Pt3Ir2Al (Cmmm)

Pt3Ir2Al was built from Pt3Cu2Al (Cmmm) by replacing Cu by Ir.

The DFT code relaxed the cell in PBEsol, with the DFT code's soft PAW datasets, plane waves to 420 eV, Gaussian smearing of 0.1 eV. A copy was also relaxed with the hybrid HSE06, the machine-learned potential SevenNet-0 and r2SCAN.

Computing times, on virtual CPUs of a shared AMD EPYC server
Method | k-points | One run
PBEsol | 9×9×5 | 96 s on 1 CPU
r2SCAN | 9×9×5 | 84 s on 1 CPU
HISS | 9×9×5 | 54 s on 16 CPUs
HSE06 | 9×9×5 | 71 s on 16 CPUs
SevenNet-0 | n/a | under 1 s on 1 CPU
One run is the wall time to compute the 12-atom cell from scratch, at fixed geometry with those k-points, plus any analysis of its bands, orbitals and charges, which differs between methods.

HSE06 tends to make a metal's bands too wide and its moments too large, so a GGA is often nearer to measurement. The density of states is a broadened average over interpolated bands, and can be 20% or more from the value at the Fermi level itself.

data_Pt3Ir2Al
_symmetry_space_group_name_H-M 'Cmmm'
_symmetry_Int_Tables_number 65
_cell_length_a 3.849
_cell_length_b 11.586
_cell_length_c 7.779
_cell_angle_alpha 90
_cell_angle_beta 90
_cell_angle_gamma 90
loop_
_atom_site_label
_atom_site_fract_x
_atom_site_fract_y
_atom_site_fract_z
Al1 0 0.1551 0.5
Ir1 0 0.5 0
Ir2 0 0.5 0.5
Ir3 0 0.1687 0
Pt1 0 0 0.2493
Pt2 0 0.3303 0.2587

Formation energy (eV/atom): PBEsol gives −0.261, HSE06 gives −0.326, SevenNet-0 gives −0.319, r2SCAN gives −0.277
Volume per atom (Å³): PBEsol gives 14.45, HSE06 gives 14.48, SevenNet-0 gives 14.79, r2SCAN gives 14.62
Bulk modulus (GPa): PBEsol gives 282, SevenNet-0 gives 253, r2SCAN gives 276
Density of states within 0.4 eV of E_F (states/eV per atom): PBEsol gives 1.01, HSE06 gives 0.73, r2SCAN gives 0.97
Shear modulus (GPa): PBEsol gives 103, SevenNet-0 gives 51, r2SCAN gives 88
Debye temperature from elasticity (K): PBEsol gives 319, SevenNet-0 gives 226, r2SCAN gives 296

It has no band gap in PBEsol, and the states at the Fermi level are mainly Ir d and Pt d. It has none in HISS or HSE06 either.

At 0 K, PBEsol finds no imaginary vibration at the zone centre, though SevenNet-0 finds a vibration that is very soft or unstable.